Relaxed structures: In8As7Sb

In In8As7Sb, one In atom in 16 (next to 3 As and 1 Sb) was replaced by Zn, Cd or Sn. All runs used one cell of 32 atoms, in which the atoms and the lattice relaxed.

In8As7Sb (started in I-42m), relaxed in optPBE-vdW (VASP):
{"group": "Fmm2", "cell": {"a": 8.889, "b": 8.891, "c": 25.004}, "sites": [["As", "4a", 0, 0, 0], ["As", "4a", 0, 0, 0.248], ["As", "4a", 0, 0, 0.752], ["As", "8b", 0.25, 0.25, 0.1272], ["As", "8b", 0.25, 0.25, 0.3728], ["In", "8c", 0, 0.2402, 0.0656], ["In", "8c", 0, 0.2451, 0.3113], ["In", "8d", 0.2402, 0, 0.9343], ["In", "8d", 0.2451, 0, 0.6887], ["Sb", "4a", 0, 0, 0.5]]}

In8As7Sb (I-42m), relaxed in HSE06 (our DFT code):
{"group": "I-42m", "cell": {"a": 6.165, "c": 24.61}, "sites": [["As", "2a", 0, 0, 0], ["As", "4e", 0, 0, 0.2482], ["As", "8h", 0, 0.5, 0.1272], ["In", "8i", 0.2402, 0.2402, 0.9344], ["In", "8i", 0.2456, 0.2456, 0.6886], ["Sb", "2b", 0, 0, 0.5]]}

In8As7Sb (I-42m), relaxed in LDA (CP2K):
{"group": "I-42m", "cell": {"a": 6.112, "c": 24.298}, "sites": [["As", "2b", 0, 0, 0.5], ["As", "4e", 0, 0, 0.2521], ["As", "8h", 0, 0.5, 0.1272], ["In", "8i", 0.2402, 0.2402, 0.4343], ["In", "8i", 0.2451, 0.2451, 0.1886], ["Sb", "2a", 0, 0, 0]]}

Zn substituting for In (next to 3 As and 1 Sb) in In8As7Sb (I-42m), 1 in 16, relaxed in r2SCAN (our DFT code):
32
Lattice="-6.1263 6.1263 0 -6.1059 -6.1059 -0.0015 -3.0515 -3.0515 12.323" pbc="T T T"
As -0.009 -0.009 0.001
As -6.028 0.098 0.076
Sb -3.159 2.967 0.111
In -4.642 -4.642 1.622
In -7.575 -1.449 1.582
In -1.466 -1.466 1.668
Zn -4.674 1.452 1.667
As -3.13 0.079 3.035
As -6.047 2.996 3.035
As -6.115 -3.039 3.13
As -9.165 0.011 3.13
In -7.698 -4.574 4.612
In -10.7 -1.571 4.612
In -4.527 -1.512 4.614
In -7.638 1.599 4.614
As -6.116 -6.116 6.097
As -6.113 0.013 6.102
As -9.169 -3.043 6.19
As -3.04 -3.04 6.185
In -4.604 -4.604 7.647
In -7.605 -7.605 7.695
In -10.722 -4.595 7.671
In -7.614 -1.488 7.666
As -9.17 -6.09 9.213
As -12.216 -3.044 9.213
As -6.104 -3.047 9.184
As -9.173 0.022 9.184
In -7.716 -4.475 10.732
In -10.601 -1.589 10.732
In -4.558 -1.555 10.742
In -7.682 1.569 10.742
Sb -6.096 -6.096 12.319

Zn substituting for In (next to 3 As and 1 Sb) in In8As7Sb (I-42m), 1 in 16, relaxed in PBEsol (our DFT code):
32
Lattice="-6.1007 6.1007 0 -6.0829 -6.0829 -0.002 -3.0394 -3.0394 12.2778" pbc="T T T"
As -0.01 -0.01 0
As -6 0.101 0.083
Sb -3.153 2.947 0.121
In -4.626 -4.626 1.617
In -7.546 -1.446 1.569
In -1.46 -1.46 1.663
Zn -4.659 1.442 1.661
As -3.121 0.082 3.017
As -6.018 2.979 3.017
As -6.092 -3.026 3.116
As -9.127 0.009 3.116
In -7.67 -4.556 4.593
In -10.657 -1.569 4.593
In -4.505 -1.508 4.595
In -7.609 1.595 4.595
As -6.094 -6.094 6.07
As -6.089 0.012 6.074
As -9.132 -3.032 6.169
As -3.028 -3.028 6.165
In -10.682 -4.581 7.64
In -4.589 -4.589 7.617
In -7.582 -1.482 7.639
In -7.575 -7.575 7.669
As -9.136 -6.065 9.182
As -12.166 -3.035 9.182
As -6.078 -3.035 9.153
As -9.136 0.022 9.153
In -7.687 -4.455 10.693
In -10.556 -1.587 10.693
In -4.541 -1.547 10.705
In -7.647 1.559 10.705
Sb -6.073 -6.073 12.274

Zn substituting for In (next to 3 As and 1 Sb) in In8As7Sb (I-42m), 1 in 16, relaxed in optPBE-vdW (VASP):
32
Lattice="-6.2385 6.2385 0 -6.2097 -6.2097 -0.0024 -3.1024 -3.1024 12.5432" pbc="T T T"
As -0.009 -0.009 -0.001
As -6.135 0.104 0.075
Sb -3.22 3.018 0.112
In -4.719 -4.719 1.648
In -7.711 -1.473 1.608
In -1.492 -1.492 1.696
Zn -4.76 1.479 1.701
As -3.183 0.082 3.087
As -6.156 3.055 3.087
As -6.22 -3.088 3.182
As -9.326 0.019 3.182
In -7.83 -4.648 4.695
In -10.887 -1.592 4.695
In -4.602 -1.537 4.697
In -7.776 1.636 4.697
As -6.22 -6.22 6.204
As -6.222 0.016 6.206
As -9.328 -3.09 6.3
As -3.092 -3.092 6.298
In -7.733 -7.733 7.834
In -10.91 -4.672 7.805
In -4.684 -4.684 7.785
In -7.747 -1.508 7.806
As -6.208 -3.096 9.349
As -9.334 0.03 9.349
As -9.328 -6.189 9.377
As -12.428 -3.09 9.377
In -7.847 -4.55 10.925
In -10.788 -1.608 10.925
In -4.637 -1.576 10.937
In -7.814 1.601 10.937
Sb -6.198 -6.198 12.536

Zn substituting for In (next to 3 As and 1 Sb) in In8As7Sb (I-42m), 1 in 16, relaxed in HSE06 (our DFT code):
32
Lattice="-6.1315 6.1315 0 -6.1207 -6.1207 -0.0062 -3.0541 -3.0541 12.2975" pbc="T T T"
Sb -3.05 -3.05 -0.004
As -0.008 -0.008 0.003
As -6.046 0.085 0.064
Sb -3.155 2.976 0.103
In -4.651 -4.651 1.612
In -7.592 -1.46 1.566
In -1.47 -1.47 1.664
Zn -4.681 1.451 1.659
As -3.124 0.073 3.04
As -6.059 3.008 3.04
As -6.125 -3.046 3.119
As -9.177 0.006 3.119
In -7.706 -4.585 4.599
In -10.717 -1.574 4.599
In -4.537 -1.519 4.602
In -7.65 1.594 4.602
As -6.125 -6.125 6.088
As -6.12 0.011 6.092
As -9.183 -3.051 6.172
As -3.047 -3.047 6.171
In -10.739 -4.607 7.65
In -4.611 -4.611 7.635
In -7.627 -1.496 7.65
In -7.623 -7.623 7.668
As -9.185 -6.105 9.187
As -12.237 -3.054 9.187
As -6.114 -3.052 9.168
As -9.184 0.018 9.168
In -7.729 -4.491 10.707
In -10.623 -1.597 10.707
In -4.561 -1.558 10.719
In -7.689 1.571 10.719

Zn substituting for In (next to 3 As and 1 Sb) in In8As7Sb (I-42m), 1 in 16, relaxed in LDA (CP2K):
32
Lattice="-6.0589 6.0589 0 -6.0406 -6.0406 -0.002 -3.0183 -3.0183 12.1934" pbc="T T T"
As -0.01 -0.01 0.001
As -5.957 0.102 0.085
Sb -3.13 2.929 0.117
In -4.592 -4.592 1.603
In -7.496 -1.437 1.557
Zn -4.622 1.437 1.643
In -1.452 -1.452 1.65
As -3.102 0.084 2.993
As -5.975 2.957 2.993
As -6.05 -3.005 3.094
As -9.064 0.009 3.094
In -7.617 -4.526 4.561
In -10.585 -1.558 4.561
In -4.475 -1.496 4.562
In -7.555 1.584 4.562
As -6.052 -6.052 6.028
As -6.047 0.012 6.033
As -9.069 -3.01 6.126
As -3.006 -3.006 6.122
In -7.522 -7.522 7.618
In -4.556 -4.556 7.565
In -10.607 -4.548 7.589
In -7.53 -1.472 7.589
As -9.072 -6.023 9.12
As -12.082 -3.014 9.12
As -6.037 -3.015 9.091
As -9.074 0.022 9.091
In -7.633 -4.426 10.623
In -10.485 -1.574 10.623
In -4.511 -1.535 10.633
In -7.594 1.548 10.633
Sb -6.03 -6.03 12.19

Cd substituting for In (next to 3 As and 1 Sb) in In8As7Sb (I-42m), 1 in 16, relaxed in r2SCAN (our DFT code):
32
Lattice="-6.1677 6.1677 0 -6.1164 -6.1164 -0.01 -3.0483 -3.0483 12.3852" pbc="T T T"
As -0.004 -0.004 0
Sb -3.112 3.056 0.013
In -4.642 -4.642 1.613
In -7.607 -1.439 1.627
In -1.461 -1.461 1.675
Cd -4.71 1.457 1.677
As -6.119 -3.037 3.139
As -9.205 0.049 3.139
As -3.063 0.029 3.144
As -6.139 3.105 3.144
In -7.68 -4.56 4.665
In -10.728 -1.512 4.665
In -4.543 -1.529 4.666
In -7.697 1.625 4.666
As -6.137 0.031 6.129
As -6.096 -6.096 6.151
As -3.064 -3.064 6.236
As -9.189 -3.022 6.216
In -7.616 -7.616 7.682
In -10.75 -4.582 7.693
In -4.606 -4.606 7.733
In -7.636 -1.468 7.708
As -9.18 -6.106 9.203
As -12.274 -3.012 9.203
As -6.124 -3.034 9.236
As -9.201 0.044 9.236
In -7.727 -4.516 10.747
In -10.683 -1.56 10.747
In -4.534 -1.557 10.77
In -7.724 1.634 10.77
As -9.188 -3.02 12.342
Sb -6.09 -6.09 12.376

Cd substituting for In (next to 3 As and 1 Sb) in In8As7Sb (I-42m), 1 in 16, relaxed in PBEsol (our DFT code):
32
Lattice="-6.139 6.139 0 -6.0948 -6.0948 -0.0095 -3.038 -3.038 12.3392" pbc="T T T"
As -0.004 -0.004 0.001
Sb -3.105 3.034 0.023
In -4.627 -4.627 1.609
In -7.576 -1.437 1.613
In -1.456 -1.456 1.667
Cd -4.69 1.449 1.667
As -6.097 -3.027 3.126
As -9.166 0.042 3.126
As -3.057 0.033 3.125
As -6.106 3.082 3.125
In -7.653 -4.544 4.646
In -10.683 -1.514 4.646
In -4.524 -1.528 4.647
In -7.667 1.615 4.647
As -6.075 -6.075 6.124
As -6.113 0.026 6.102
As -3.053 -3.053 6.216
As -9.153 -3.015 6.196
In -7.588 -7.588 7.654
In -10.711 -4.572 7.663
In -4.592 -4.592 7.705
In -7.604 -1.466 7.681
As -9.147 -6.086 9.172
As -12.225 -3.008 9.172
As -6.101 -3.025 9.206
As -9.164 0.038 9.206
In -7.701 -4.5 10.708
In -10.639 -1.562 10.708
In -4.518 -1.551 10.732
In -7.69 1.621 10.732
Sb -6.069 -6.069 12.331
As -9.144 -3.005 12.307

Cd substituting for In (next to 3 As and 1 Sb) in In8As7Sb (I-42m), 1 in 16, relaxed in optPBE-vdW (VASP):
32
Lattice="-6.2739 6.2739 0 -6.2281 -6.2281 -0.0098 -3.1043 -3.1043 12.608" pbc="T T T"
As -0.004 -0.004 0.001
Sb -3.168 3.106 0.017
In -4.726 -4.726 1.641
In -7.744 -1.47 1.65
In -1.489 -1.489 1.703
Cd -4.79 1.483 1.701
As -6.23 -3.094 3.195
As -9.368 0.044 3.195
As -3.12 0.03 3.198
As -6.244 3.154 3.198
In -7.82 -4.644 4.748
In -4.623 -1.561 4.749
In -10.917 -1.546 4.748
In -7.834 1.651 4.749
As -6.248 0.026 6.238
As -6.208 -6.208 6.261
As -9.355 -3.081 6.33
As -3.121 -3.121 6.351
In -7.755 -7.755 7.82
In -10.946 -4.672 7.829
In -7.773 -1.499 7.849
In -4.692 -4.692 7.874
As -9.346 -6.219 9.37
As -12.493 -3.072 9.37
As -6.234 -3.091 9.407
As -9.365 0.04 9.407
In -7.866 -4.602 10.942
In -10.875 -1.592 10.942
In -4.617 -1.582 10.965
In -7.856 1.657 10.965
Sb -6.201 -6.201 12.601
As -9.35 -3.076 12.567

Cd substituting for In (next to 3 As and 1 Sb) in In8As7Sb (I-42m), 1 in 16, relaxed in HSE06 (our DFT code):
32
Lattice="-6.1536 6.1536 0 -6.1124 -6.1124 -0.0188 -3.0373 -3.0373 12.4238" pbc="T T T"
As -0.003 -0.003 0.003
Sb -3.096 3.058 0.004
In -4.638 -4.638 1.609
In -7.598 -1.444 1.636
In -1.463 -1.463 1.672
Cd -4.701 1.452 1.681
As -6.105 -3.036 3.146
As -9.189 0.048 3.146
As -3.05 0.03 3.158
As -6.124 3.104 3.158
In -7.666 -4.558 4.674
In -10.712 -1.512 4.674
In -4.536 -1.526 4.678
In -7.68 1.618 4.678
As -6.087 -6.087 6.171
As -9.172 -3.019 6.228
As -6.122 0.031 6.152
As -3.055 -3.055 6.252
In -7.609 -7.609 7.697
In -10.732 -4.579 7.706
In -7.624 -1.47 7.727
In -4.597 -4.597 7.75
As -9.166 -6.098 9.225
As -12.252 -3.012 9.225
As -6.111 -3.029 9.263
As -9.183 0.043 9.263
In -7.712 -4.515 10.772
In -10.669 -1.558 10.772
In -4.522 -1.557 10.798
In -7.71 1.631 10.798
Sb -6.077 -6.077 12.412
As -9.168 -3.014 12.37

Cd substituting for In (next to 3 As and 1 Sb) in In8As7Sb (I-42m), 1 in 16, relaxed in LDA (CP2K):
32
Lattice="-6.0964 6.0964 0 -6.0546 -6.0546 -0.0086 -3.0187 -3.0187 12.2527" pbc="T T T"
As -0.005 -0.005 0.001
Sb -3.08 3.016 0.022
In -4.595 -4.595 1.596
In -7.527 -1.43 1.6
In -1.449 -1.449 1.651
Cd -4.655 1.441 1.651
As -6.057 -3.008 3.104
As -9.105 0.039 3.104
As -3.039 0.032 3.101
As -6.064 3.058 3.101
In -7.602 -4.515 4.612
In -10.611 -1.506 4.612
In -4.495 -1.518 4.613
In -7.615 1.601 4.613
As -6.036 -6.036 6.081
As -6.072 0.024 6.06
As -9.093 -2.996 6.153
As -3.033 -3.033 6.172
In -7.538 -7.538 7.602
In -10.639 -4.543 7.612
In -7.555 -1.458 7.628
In -4.561 -4.561 7.652
As -9.086 -6.046 9.11
As -12.143 -2.99 9.11
As -6.061 -3.006 9.144
As -9.102 0.035 9.144
In -7.648 -4.473 10.638
In -10.569 -1.552 10.638
In -4.489 -1.54 10.659
In -7.636 1.607 10.659
Sb -6.031 -6.031 12.246
As -9.083 -2.987 12.224

Sn substituting for In (next to 3 As and 1 Sb) in In8As7Sb (I-42m), 1 in 16, relaxed in r2SCAN (our DFT code):
32
Lattice="-6.1984 6.1984 0 -6.1894 -6.1894 -0.0145 -3.0802 -3.0802 12.3211" pbc="T T T"
In -4.695 -4.695 1.604
In -7.684 -1.485 1.648
In -1.474 -1.474 1.587
Sn -4.721 1.477 1.641
As -6.178 -3.092 3.129
As -9.291 0.02 3.129
As -3.058 -0.01 3.147
As -6.209 3.141 3.147
In -7.745 -4.598 4.656
In -4.616 -1.574 4.654
In -10.797 -1.546 4.656
In -7.773 1.582 4.654
As -6.182 -6.182 6.119
As -6.182 0.017 6.108
As -9.279 -3.081 6.196
As -3.087 -3.087 6.202
In -7.707 -7.707 7.66
In -10.855 -4.657 7.658
In -4.661 -4.661 7.667
In -7.703 -1.504 7.659
As -9.284 -6.181 9.169
As -12.379 -3.086 9.169
As -6.184 -3.079 9.174
As -9.277 0.014 9.174
In -7.786 -4.576 10.671
In -10.775 -1.587 10.671
In -4.572 -1.612 10.689
In -7.811 1.626 10.689
As -9.257 -9.257 12.299
Sb -12.362 -6.163 12.305
Sb -6.169 -6.169 12.304
As -9.294 -3.095 12.3

Sn substituting for In (next to 3 As and 1 Sb) in In8As7Sb (I-42m), 1 in 16, relaxed in PBEsol (our DFT code):
32
Lattice="-6.1733 6.1733 0 -6.1701 -6.1701 -0.0079 -3.0771 -3.0771 12.2598" pbc="T T T"
In -4.684 -4.684 1.602
In -1.474 -1.474 1.577
Sn -4.691 1.482 1.617
In -7.652 -1.479 1.654
As -6.16 -3.09 3.12
As -9.264 0.013 3.12
As -3.06 -0.012 3.129
As -6.186 3.114 3.129
In -7.731 -4.585 4.636
In -10.758 -1.558 4.636
In -4.606 -1.575 4.634
In -7.748 1.568 4.634
As -6.173 -6.173 6.081
As -6.163 0.01 6.08
As -9.254 -3.081 6.179
As -3.075 -3.075 6.176
In -7.682 -7.682 7.637
In -10.825 -4.652 7.632
In -4.653 -4.653 7.616
In -7.679 -1.505 7.624
As -9.258 -6.165 9.138
As -12.338 -3.084 9.138
As -6.167 -3.08 9.126
As -9.253 0.007 9.126
In -7.76 -4.563 10.626
In -10.736 -1.586 10.626
In -4.56 -1.62 10.633
In -7.793 1.613 10.633
As -9.238 -9.238 12.246
Sb -6.162 -6.162 12.248
Sb -12.314 -6.14 12.239
As -9.266 -3.092 12.249

Sn substituting for In (next to 3 As and 1 Sb) in In8As7Sb (I-42m), 1 in 16, relaxed in optPBE-vdW (VASP):
32
Lattice="-6.3058 6.3058 0 -6.3031 -6.3031 -0.0102 -3.1413 -3.1413 12.5278" pbc="T T T"
In -4.784 -4.784 1.634
In -1.509 -1.509 1.608
In -7.819 -1.514 1.684
Sn -4.792 1.514 1.651
As -6.293 -3.155 3.186
As -9.46 0.013 3.186
As -3.125 -0.01 3.196
As -6.315 3.18 3.196
In -7.896 -4.682 4.735
In -10.987 -1.591 4.735
In -4.704 -1.608 4.735
In -7.914 1.601 4.735
As -6.304 -6.304 6.213
As -6.295 0.011 6.215
As -9.451 -3.146 6.312
As -3.141 -3.141 6.31
In -7.847 -7.847 7.801
In -11.057 -4.751 7.797
In -4.752 -4.752 7.782
In -7.843 -1.538 7.792
As -9.454 -6.296 9.337
As -12.602 -3.149 9.337
As -6.296 -3.144 9.326
As -9.45 0.01 9.326
In -7.922 -4.662 10.858
In -10.968 -1.616 10.858
In -4.658 -1.65 10.868
In -7.956 1.647 10.868
As -9.435 -9.435 12.512
Sb -12.579 -6.274 12.507
Sb -6.293 -6.293 12.515
As -9.462 -3.156 12.515

Sn substituting for In (next to 3 As and 1 Sb) in In8As7Sb (I-42m), 1 in 16, relaxed in HSE06 (our DFT code):
32
Lattice="-6.2053 6.2053 0 -6.1687 -6.1687 -0.0183 -3.0662 -3.0662 12.3436" pbc="T T T"
Sb -9.267 -3.061 -0.019
In -4.678 -4.678 1.607
In -1.471 -1.471 1.584
In -7.672 -1.467 1.652
Sn -4.72 1.486 1.652
As -6.162 -3.073 3.128
As -9.278 0.043 3.128
As -3.048 -0.003 3.143
As -6.208 3.157 3.143
In -7.721 -4.577 4.663
In -4.606 -1.558 4.661
In -10.783 -1.515 4.663
In -7.763 1.599 4.661
As -6.159 -6.159 6.13
As -6.172 0.033 6.117
As -9.261 -3.056 6.195
As -3.076 -3.076 6.205
In -7.682 -7.682 7.677
In -10.829 -4.624 7.671
In -4.641 -4.641 7.687
In -7.691 -1.486 7.672
As -9.26 -6.15 9.183
As -12.355 -3.055 9.183
As -6.168 -3.057 9.188
As -9.262 0.037 9.188
In -7.763 -4.552 10.693
In -10.758 -1.558 10.693
In -4.564 -1.596 10.715
In -7.801 1.641 10.715
As -9.221 -9.221 12.313
Sb -6.146 -6.146 12.318
As -9.27 -3.065 12.319

Sn substituting for In (next to 3 As and 1 Sb) in In8As7Sb (I-42m), 1 in 16, relaxed in LDA (CP2K):
32
Lattice="-6.1299 6.1299 0 -6.1265 -6.1265 -0.0063 -3.057 -3.057 12.1696" pbc="T T T"
As -6.138 -0.008 -0.002
In -4.651 -4.651 1.591
In -7.6 -1.47 1.641
In -1.467 -1.467 1.559
Sn -4.656 1.474 1.604
As -6.118 -3.07 3.098
As -9.2 0.012 3.098
As -3.045 -0.008 3.097
As -6.138 3.085 3.097
In -7.68 -4.553 4.6
In -10.683 -1.551 4.6
In -4.575 -1.561 4.598
In -7.691 1.555 4.598
As -6.133 -6.133 6.034
As -6.12 0.01 6.038
As -9.19 -3.06 6.136
As -3.051 -3.051 6.128
In -7.629 -7.629 7.588
In -10.749 -4.619 7.58
In -4.62 -4.62 7.555
In -7.626 -1.496 7.57
As -9.194 -6.12 9.079
As -12.25 -3.064 9.079
As -6.122 -3.06 9.058
As -9.19 0.007 9.058
In -7.702 -4.53 10.554
In -10.66 -1.572 10.554
In -4.533 -1.608 10.559
In -7.738 1.597 10.559
As -9.174 -9.174 12.157
Sb -12.234 -6.104 12.156
Sb -6.122 -6.122 12.159
